Relaxed structures: In4CdGa11Se12S4

A second Cd atom was put on Ga sites at different distances from the first, in Cd-doped InGa3Se3S. All runs used one cell of 32 atoms, in which the atoms and the lattice relaxed.

In4CdGa11Se12S4 (R3m), relaxed in r2SCAN+D3(BJ):
{"group": "R3m", "cell": {"a": 7.623, "c": 47.787}, "sites": [["Cd", "3a", 0, 0, 0.0275], ["Ga", "3a", 0, 0, 0.5281], ["Ga", "3a", 0, 0, 0.9737], ["Ga", "9b", 0.0001, 0.5001, 0.5282], ["Ga", "9b", 0.0032, 0.5016, 0.9756], ["Ga", "9b", 0.0101, 0.5051, 0.027], ["In", "3a", 0, 0, 0.4734], ["In", "9b", 0.0005, 0.5002, 0.4736], ["S", "3a", 0, 0, 0.7112], ["S", "9b", 0.1766, 0.3532, 0.0478], ["Se", "3a", 0, 0, 0.1117], ["Se", "3a", 0, 0, 0.2186], ["Se", "3a", 0, 0, 0.6196], ["Se", "9b", 0.0003, 0.5001, 0.2186], ["Se", "9b", 0.1669, 0.3339, 0.4448], ["Se", "9b", 0.1685, 0.3371, 0.951]]}

In4CdGa11Se12S4 (R3m), relaxed in rVV10:
{"group": "R3m", "cell": {"a": 7.801, "c": 47.666}, "sites": [["Cd", "3a", 0, 0, 0.971], ["Ga", "3a", 0, 0, 0.0259], ["Ga", "3a", 0, 0, 0.4714], ["Ga", "9b", 0.1667, 0.3335, 0.8046], ["Ga", "9b", 0.1683, 0.3366, 0.3584], ["Ga", "9b", 0.1715, 0.343, 0.3058], ["In", "3a", 0, 0, 0.5273], ["In", "9b", 0.167, 0.334, 0.8604], ["S", "3a", 0, 0, 0.2876], ["S", "9b", 0.0208, 0.5104, 0.2846], ["Se", "3a", 0, 0, 0.3817], ["Se", "3a", 0, 0, 0.7803], ["Se", "3a", 0, 0, 0.8894], ["Se", "9b", 0.0006, 0.5003, 0.8896], ["Se", "9b", 0.003, 0.5015, 0.3834], ["Se", "9b", 0.1668, 0.3336, 0.1136]]}

In2CdGa5Se6S2 (R3m), close pair, relaxed in r2SCAN+D3(BJ):
{"group": "R3m", "cell": {"a": 7.719, "c": 48.017}, "sites": [["Cd", "3a", 0, 0, 0.034], ["Cd", "3a", 0, 0, 0.9499], ["Ga", "3a", 0, 0, 0.4725], ["Ga", "9b", 0.0007, 0.5004, 0.974], ["Ga", "9b", 0.0014, 0.5007, 0.0245], ["Ga", "9b", 0.1668, 0.3336, 0.8058], ["In", "3a", 0, 0, 0.527], ["In", "9b", 0.1698, 0.3395, 0.8601], ["S", "3a", 0, 0, 0.2875], ["S", "9b", 0.0325, 0.5163, 0.2867], ["Se", "3a", 0, 0, 0.3813], ["Se", "3a", 0, 0, 0.783], ["Se", "3a", 0, 0, 0.8875], ["Se", "9b", 0.0002, 0.5001, 0.7826], ["Se", "9b", 0.0275, 0.5138, 0.3821], ["Se", "9b", 0.1669, 0.3339, 0.222]]}

In2CdGa5Se6S2 (R3m), close pair, relaxed in rVV10:
{"group": "R3m", "cell": {"a": 7.891, "c": 47.931}, "sites": [["Cd", "3a", 0, 0, 0.0345], ["Cd", "3a", 0, 0, 0.9522], ["Ga", "3a", 0, 0, 0.4718], ["Ga", "9b", 0.001, 0.5005, 0.9735], ["Ga", "9b", 0.0019, 0.501, 0.0251], ["Ga", "9b", 0.1671, 0.3341, 0.8051], ["In", "3a", 0, 0, 0.5275], ["In", "9b", 0.17, 0.3399, 0.8605], ["S", "3a", 0, 0, 0.2864], ["S", "9b", 0.0323, 0.5162, 0.2857], ["Se", "3a", 0, 0, 0.3826], ["Se", "3a", 0, 0, 0.7818], ["Se", "3a", 0, 0, 0.888], ["Se", "9b", 0, 0.5, 0.7811], ["Se", "9b", 0.0268, 0.5134, 0.3831], ["Se", "9b", 0.1669, 0.3337, 0.2229]]}

In2CdGa5Se6S2 (Cm), middle pair, relaxed in r2SCAN+D3(BJ):
{"group": "Cm", "cell": {"a": 13.371, "b": 7.675, "c": 16.439, "beta": 105.87}, "sites": [["Cd", "2a", 0.4735, 0, 0.9144], ["Cd", "2a", 0.4735, 0.5, 0.9144], ["Ga", "2a", 0.0264, 0.5, 0.08], ["Ga", "2a", 0.0264, 0, 0.08], ["Ga", "2a", 0.4716, 0, 0.4155], ["Ga", "2a", 0.4717, 0.5, 0.4156], ["Ga", "4b", 0.2186, 0.25, 0.9168], ["Ga", "4b", 0.2213, 0.25, 0.4151], ["Ga", "4b", 0.274, 0.25, 0.0724], ["In", "2a", 0.027, 0, 0.5808], ["In", "2a", 0.027, 0.5, 0.5807], ["In", "4b", 0.2766, 0.25, 0.58], ["S", "2a", 0.2779, 0, 0.8624], ["S", "2a", 0.2779, 0.5, 0.8624], ["S", "4b", 0.046, 0.25, 0.8534], ["Se", "2a", 0.2813, 0, 0.3445], ["Se", "2a", 0.2813, 0.5, 0.3445], ["Se", "2a", 0.3799, 0.5, 0.1456], ["Se", "2a", 0.3799, 0, 0.1456], ["Se", "2a", 0.3888, 0.5, 0.6654], ["Se", "2a", 0.3888, 0, 0.6654], ["Se", "4b", 0.0312, 0.25, 0.3445], ["Se", "4b", 0.1344, 0.25, 0.1475], ["Se", "4b", 0.1395, 0.25, 0.6657]]}

In2CdGa5Se6S2 (Cm), middle pair, relaxed in rVV10:
{"group": "Cm", "cell": {"a": 13.676, "b": 7.849, "c": 16.462, "beta": 106.15}, "sites": [["Cd", "2a", 0.4715, 0.5, 0.9111], ["Cd", "2a", 0.4715, 0, 0.9111], ["Ga", "2a", 0.026, 0.5, 0.0804], ["Ga", "2a", 0.026, 0, 0.0805], ["Ga", "2a", 0.4715, 0, 0.414], ["Ga", "2a", 0.4715, 0.5, 0.4141], ["Ga", "4b", 0.218, 0.25, 0.9158], ["Ga", "4b", 0.2211, 0.25, 0.4136], ["Ga", "4b", 0.2744, 0.25, 0.0746], ["In", "2a", 0.0283, 0, 0.5827], ["In", "2a", 0.0284, 0.5, 0.5825], ["In", "4b", 0.2774, 0.25, 0.5818], ["S", "2a", 0.2762, 0.5, 0.8594], ["S", "2a", 0.2762, 0, 0.8594], ["S", "4b", 0.0454, 0.25, 0.8511], ["Se", "2a", 0.2807, 0, 0.3412], ["Se", "2a", 0.2807, 0.5, 0.3412], ["Se", "2a", 0.3807, 0, 0.1492], ["Se", "2a", 0.3807, 0.5, 0.1492], ["Se", "2a", 0.3901, 0.5, 0.6683], ["Se", "2a", 0.3902, 0, 0.6682], ["Se", "4b", 0.0305, 0.25, 0.3412], ["Se", "4b", 0.135, 0.25, 0.1507], ["Se", "4b", 0.141, 0.25, 0.6691]]}

In2CdGa5Se6S2 (Cm), far pair, relaxed in r2SCAN+D3(BJ):
{"group": "Cm", "cell": {"a": 13.294, "b": 7.686, "c": 16.461, "beta": 105.75}, "sites": [["Cd", "2a", 0.026, 0, 0.0818], ["Cd", "2a", 0.4766, 0, 0.9288], ["Ga", "2a", 0.0254, 0.5, 0.0911], ["Ga", "2a", 0.0289, 0.5, 0.5851], ["Ga", "2a", 0.0292, 0, 0.5854], ["Ga", "2a", 0.4675, 0.5, 0.9157], ["Ga", "4b", 0.226, 0.2561, 0.9246], ["Ga", "4b", 0.278, 0.2447, 0.0796], ["Ga", "4b", 0.2795, 0.2496, 0.5853], ["In", "2a", 0.473, 0, 0.4202], ["In", "2a", 0.4737, 0.5, 0.4206], ["In", "4b", 0.2242, 0.2492, 0.4206], ["S", "2a", 0.2141, 0.5, 0.1383], ["S", "2a", 0.2228, 0, 0.14], ["S", "4b", 0.4584, 0.2392, 0.1448], ["Se", "2a", 0.1116, 0, 0.3346], ["Se", "2a", 0.1122, 0.5, 0.3358], ["Se", "2a", 0.1204, 0, 0.8575], ["Se", "2a", 0.1243, 0.5, 0.8528], ["Se", "2a", 0.2195, 0.5, 0.655], ["Se", "2a", 0.2197, 0, 0.6561], ["Se", "4b", 0.3616, 0.2505, 0.3344], ["Se", "4b", 0.3623, 0.2561, 0.8512], ["Se", "4b", 0.4698, 0.25, 0.6561]]}

In2CdGa5Se6S2 (Cm), far pair, relaxed in rVV10:
{"group": "Cm", "cell": {"a": 13.613, "b": 7.858, "c": 16.469, "beta": 106.07}, "sites": [["Cd", "2a", 0.0279, 0, 0.0867], ["Cd", "2a", 0.4761, 0, 0.9254], ["Ga", "2a", 0.0256, 0.5, 0.0909], ["Ga", "2a", 0.0289, 0.5, 0.5863], ["Ga", "2a", 0.0292, 0, 0.5868], ["Ga", "2a", 0.4687, 0.5, 0.9166], ["Ga", "4b", 0.2257, 0.2557, 0.9232], ["Ga", "4b", 0.2787, 0.2454, 0.0817], ["Ga", "4b", 0.2796, 0.2496, 0.5865], ["In", "2a", 0.4721, 0, 0.4179], ["In", "2a", 0.4728, 0.5, 0.4184], ["In", "4b", 0.2235, 0.2492, 0.4185], ["S", "2a", 0.2157, 0.5, 0.1419], ["S", "2a", 0.2242, 0, 0.1433], ["S", "4b", 0.459, 0.2386, 0.1479], ["Se", "2a", 0.1104, 0, 0.3314], ["Se", "2a", 0.1111, 0.5, 0.3325], ["Se", "2a", 0.1195, 0, 0.8542], ["Se", "2a", 0.1238, 0.5, 0.8495], ["Se", "2a", 0.22, 0.5, 0.658], ["Se", "2a", 0.2203, 0, 0.6593], ["Se", "4b", 0.3603, 0.2505, 0.3308], ["Se", "4b", 0.3617, 0.2572, 0.8485], ["Se", "4b", 0.4704, 0.25, 0.6594]]}
